Relaxed structures: TaWS2Se2

A uniaxial stress strained a sheet of TaWS2Se2 in its plane, at right angles to a shortest lattice vector. Positive strain is tensile. The atoms and the rest of the lattice relaxed, so that the only stress is the imposed one.

A sheet of TaWS2Se2, relaxed in PBE (CP2K):
6
Lattice="5.7731 0 0 0 3.337 0 0 0 16.468" pbc="T T F"
Se 3.946 0 6.506
S 1.098 1.669 6.725
Ta 0.146 0 8.232
W 2.992 1.669 8.215
S 3.946 0 9.698
Se 1.108 1.669 9.973

A sheet of TaWS2Se2, -1.6% uniaxial strain in its plane, at right angles to a shortest lattice vector, relaxed in PBEsol (GPAW):
6
Lattice="5.6122 0 0 0 3.308 0 0 0 16.468" pbc="T T F"
Se 3.834 0 6.516
S 1.066 1.654 6.707
Ta 0.15 0 8.229
W 2.911 1.654 8.217
S 3.832 0 9.714
Se 1.074 1.654 9.966

A sheet of TaWS2Se2, -1.6% uniaxial strain in its plane, at right angles to a shortest lattice vector, relaxed in r2SCAN (VASP):
6
Lattice="5.6842 0 0 0 3.3521 0 0 0 16.468" pbc="T T F"
Se 3.883 0 6.529
S 1.076 1.676 6.718
Ta 0.162 0 8.23
W 2.938 1.676 8.216
S 3.886 0 9.694
Se 1.086 1.676 9.962

A sheet of TaWS2Se2, -1.6% uniaxial strain in its plane, at right angles to a shortest lattice vector, relaxed in PBE (CP2K):
6
Lattice="5.6814 0 0 0 3.351 0 0 0 16.468" pbc="T T F"
Se 3.883 0 6.5
S 1.076 1.676 6.718
Ta 0.151 0 8.231
W 2.947 1.676 8.215
S 3.881 0 9.704
Se 1.087 1.676 9.981

A sheet of TaWS2Se2, -0.8% uniaxial strain in its plane, at right angles to a shortest lattice vector, relaxed in PBEsol (GPAW):
6
Lattice="5.6578 0 0 0 3.3014 0 0 0 16.468" pbc="T T F"
Se 3.866 0 6.519
S 1.077 1.651 6.712
Ta 0.146 0 8.229
W 2.934 1.651 8.217
S 3.864 0 9.71
Se 1.085 1.651 9.962

A sheet of TaWS2Se2, -0.8% uniaxial strain in its plane, at right angles to a shortest lattice vector, relaxed in r2SCAN (VASP):
6
Lattice="5.7304 0 0 0 3.3446 0 0 0 16.468" pbc="T T F"
Se 3.915 0 6.531
S 1.087 1.672 6.722
Ta 0.158 0 8.23
W 2.962 1.672 8.216
S 3.918 0 9.691
Se 1.097 1.672 9.958

A sheet of TaWS2Se2, -0.8% uniaxial strain in its plane, at right angles to a shortest lattice vector, relaxed in PBE (CP2K):
6
Lattice="5.7276 0 0 0 3.3436 0 0 0 16.468" pbc="T T F"
Se 3.915 0 6.503
S 1.087 1.672 6.722
Ta 0.148 0 8.231
W 2.97 1.672 8.215
S 3.914 0 9.701
Se 1.098 1.672 9.977

A sheet of TaWS2Se2, +0.8% uniaxial strain in its plane, at right angles to a shortest lattice vector, relaxed in PBEsol (GPAW):
6
Lattice="5.7491 0 0 0 3.2889 0 0 0 16.468" pbc="T T F"
Se 3.929 0 6.526
S 1.099 1.644 6.72
Ta 0.141 0 8.229
W 2.978 1.644 8.217
S 3.928 0 9.702
Se 1.106 1.644 9.954

A sheet of TaWS2Se2, +0.8% uniaxial strain in its plane, at right angles to a shortest lattice vector, relaxed in r2SCAN (VASP):
6
Lattice="5.8228 0 0 0 3.3308 0 0 0 16.468" pbc="T T F"
Se 3.978 0 6.537
S 1.109 1.665 6.73
Ta 0.152 0 8.231
W 3.009 1.665 8.216
S 3.983 0 9.685
Se 1.118 1.665 9.95

A sheet of TaWS2Se2, +0.8% uniaxial strain in its plane, at right angles to a shortest lattice vector, relaxed in PBE (CP2K):
6
Lattice="5.82 0 0 0 3.3301 0 0 0 16.468" pbc="T T F"
Se 3.979 0 6.51
S 1.109 1.665 6.729
Ta 0.144 0 8.232
W 3.014 1.665 8.215
S 3.979 0 9.694
Se 1.119 1.665 9.969

A sheet of TaWS2Se2, +1.6% uniaxial strain in its plane, at right angles to a shortest lattice vector, relaxed in PBEsol (GPAW):
6
Lattice="5.7947 0 0 0 3.2831 0 0 0 16.468" pbc="T T F"
Se 3.96 0 6.53
S 1.11 1.642 6.724
Ta 0.139 0 8.23
W 2.999 1.642 8.217
S 3.96 0 9.697
Se 1.117 1.642 9.95

A sheet of TaWS2Se2, +1.6% uniaxial strain in its plane, at right angles to a shortest lattice vector, relaxed in r2SCAN (VASP):
6
Lattice="5.869 0 0 0 3.3246 0 0 0 16.468" pbc="T T F"
Se 4.01 0 6.54
S 1.12 1.662 6.734
Ta 0.15 0 8.231
W 3.032 1.662 8.216
S 4.015 0 9.682
Se 1.128 1.662 9.946

A sheet of TaWS2Se2, +1.6% uniaxial strain in its plane, at right angles to a shortest lattice vector, relaxed in PBE (CP2K):
6
Lattice="5.8661 0 0 0 3.3238 0 0 0 16.468" pbc="T T F"
Se 4.01 0 6.513
S 1.12 1.662 6.732
Ta 0.142 0 8.232
W 3.036 1.662 8.215
S 4.011 0 9.69
Se 1.129 1.662 9.966

A sheet of TaWS2Se2, +1.6% uniaxial strain in its plane, at right angles to a shortest lattice vector, other dimensions held, relaxed in PBEsol (GPAW):
6
Lattice="5.7947 0 0 0 3.2951 0 0 0 16.468" pbc="T T F"
Se 3.959 0 6.532
S 1.109 1.648 6.727
Ta 0.14 0 8.229
W 3 1.648 8.217
S 3.96 0 9.695
Se 1.117 1.648 9.948

A sheet of TaWS2Se2, +1.6% uniaxial strain in its plane, at right angles to a shortest lattice vector, other dimensions held, relaxed in r2SCAN (VASP):
6
Lattice="5.869 0 0 0 3.3376 0 0 0 16.468" pbc="T T F"
Se 4.009 0 6.542
S 1.12 1.669 6.737
Ta 0.151 0 8.231
W 3.033 1.669 8.216
S 4.015 0 9.68
Se 1.128 1.669 9.944

A sheet of TaWS2Se2, +1.6% uniaxial strain in its plane, at right angles to a shortest lattice vector, other dimensions held, relaxed in PBE (CP2K):
6
Lattice="5.8661 0 0 0 3.3366 0 0 0 16.468" pbc="T T F"
Se 4.009 0 6.515
S 1.119 1.668 6.735
Ta 0.143 0 8.232
W 3.037 1.668 8.215
S 4.011 0 9.688
Se 1.129 1.668 9.964
